NiGa2S4 (I-4)

NiGa2S4 was built from CoGa2S4 (I-4) by replacing Co by Ni.

The DFT code relaxed the cell in r2SCAN, with the DFT code's soft PAW datasets, plane waves to 500 eV, Gaussian smearing of 0.1 eV. A copy was also relaxed with PBEsol.

Computing times, on virtual CPUs of a shared AMD EPYC server
Method | k-points | One run
r2SCAN | 9×9×9 | 2 min on 2 CPUs
PBEsol | 9×9×9 | 2 min on 1 CPU
r2SCAN+rVV10 | 9×9×9 | 3.8 min on 8 CPUs
PBEsol+DMFT (w2dynamics) | 8×8×8 | not given
One run is the wall time to compute the 7-atom cell from scratch, at fixed geometry with those k-points, plus any analysis of its bands, orbitals and charges, which differs between methods. DMFT's k-points and times are for primitive cells, which can have fewer atoms, and one run covers its bands and all the iterations of its loop.

r2SCAN tends to overstate a metal's moments. The formation energy's elemental references include the S8 molecule. Bulk NiGa2S4 was computed with parallel spins. At its relaxed geometry under PBEsol, the lower of two antiparallel starts ends within 15 meV per magnetic atom, so the true order is left open. A review of the runs doubts the band gap from r2SCAN and r2SCAN+rVV10, as the run may have ended in a false, metastable or unconverged electronic or spin state.

The crystal is tetragonal (I-4). Its primitive cell in POSCAR format:
NiGa2S4
1.0
-2.6463 2.6463 5.0974
2.6463 -2.6463 5.0974
2.6463 2.6463 -5.0974
S Ni Ga
4 1 2
Direct
0.6309 0.1261 0.0094
0.8739 0.8832 0.5047
0.1168 0.6215 0.9906
0.3785 0.3691 0.4953
0 0 0
0.5 0.5 0
0.25 0.75 0.5

Formation energy (eV/atom): r2SCAN gives −0.679, PBEsol gives −0.527
Spin moment per atom (μB): r2SCAN gives 0.29, PBEsol gives 0.28
Volume per atom (Å³): r2SCAN gives 20.40, PBEsol gives 19.55

It has no band gap in r2SCAN, and the states at the Fermi level are mainly Ni d and S p. The hybrid HISS in a DFT program has no result, as its electronic state failed the program's own checks. The hybrid HSE06 in a DFT program has no result, as its electronic state failed the program's own checks. Dynamical mean-field theory (PBEsol+DMFT in w2dynamics; U = 8.5 eV and J = 0.93 eV on Ni d; a static U of 3 eV on S p) describes the paramagnet at 600 K. Such results depend on U and J, and a gap is typically 0.6 eV off. The paramagnet is an insulator, whose states are 31% Ni d just below the gap and 74% just above. It has a gap of about 2.2 eV and unscreened d moments of up to 1.9 μB.

A sample of this composition has been made, with a cell that fits P-3m1 (quoted by Takeya et al., 2008).

At 0 K, r2SCAN finds it unstable, with imaginary vibration at the zone centre (down to 957i cm⁻¹), though PBEsol finds no imaginary vibration at the zone centre.